Mg2ZrRu4Ge (P4/mmm)

This crystal was built from Mg2ZrRh4Ge (P4/mmm) by replacing Rh by Ru.

Method
We optimised the atoms and lattice with plane-wave r2SCAN in our DFT code, keeping the symmetry. For comparison we relaxed it with the hybrid HSE06 (our DFT code), PBEsol (our DFT code) and the machine-learned potential MACE-MPA-0.

Computing times, on virtual CPUs of a shared AMD EPYC server
Method | k-points | One run
r2SCAN (our DFT code) | 9×9×6 | 48 s on 1 CPU
r2SCAN (VASP) | 9×9×6 | not given
PBEsol (our DFT code) | 9×9×6 | 36 s on 1 CPU
r2SCAN (our DFT code, second run) | 9×9×6 | 38 s on 1 CPU
HSE06 (our DFT code) | 7×7×5 | 50 s on 4 CPUs
MACE-MPA-0 | n/a | under 1 s on 1 CPU
PBEsol+DMFT (w2dynamics) | 10×10×6 | not given
One run is the wall time to compute the 8-atom cell from scratch, at fixed geometry with those k-points, plus any analysis of its bands, orbitals and charges, which differs between methods. DMFT's k-points and times are for primitive cells, which can have fewer atoms, and one run covers its bands and all the iterations of its loop.

HSE06 tends to make a metal's bands too wide and its moments too large, so a GGA is often nearer to measurement. The density of states is a broadened average over interpolated bands, and can be 20% or more from the value at the Fermi level itself.

Structure
Tetragonal, P4/mmm (No. 123), with a = 4.381 Å, c = 6.242 Å
Mg 1a (0, 0, 0), 1d (1/2, 1/2, 1/2)
Ge 1c (1/2, 1/2, 0)
Zr 1b (0, 0, 1/2)
Ru 4i (0, 1/2, 0.233)

Properties
Property | Method and value
Formation energy (eV/atom) | r2SCAN gives −0.258, HSE06 gives −0.362, PBEsol gives −0.212, MACE-MPA-0 gives −0.266
Volume per atom (Å³) | r2SCAN gives 14.98, HSE06 gives 14.79, PBEsol gives 14.76, MACE-MPA-0 gives 15.59
Bulk modulus (GPa) | HSE06 gives 182, PBEsol gives 180, MACE-MPA-0 gives 157
Density of states at E_F (states/eV per atom) | r2SCAN gives 0.90, HSE06 gives 0.61, PBEsol gives 0.96
Shear modulus (GPa) | HSE06 gives 85, PBEsol gives 78, MACE-MPA-0 gives 63
Debye temperature from elasticity (K) | HSE06 gives 425, PBEsol gives 407, MACE-MPA-0 gives 371
Highest phonon at Γ (cm⁻¹) | HSE06 gives 353, PBEsol gives 352, MACE-MPA-0 gives 305

It has no band gap in r2SCAN, and the states at the Fermi level are mainly Ru d. It has none in HSE06 either. Dynamical mean-field theory (PBEsol+DMFT in w2dynamics; U = 4.7 eV and J = 0.62 eV on Ru d) describes the paramagnet at 600 K. Such results depend on U and J. The paramagnet is a Fermi liquid. It has a mass enhancement of 1.2 and no large unscreened d moment.

Stability
At 0 K, PBEsol finds no imaginary vibration at the zone centre.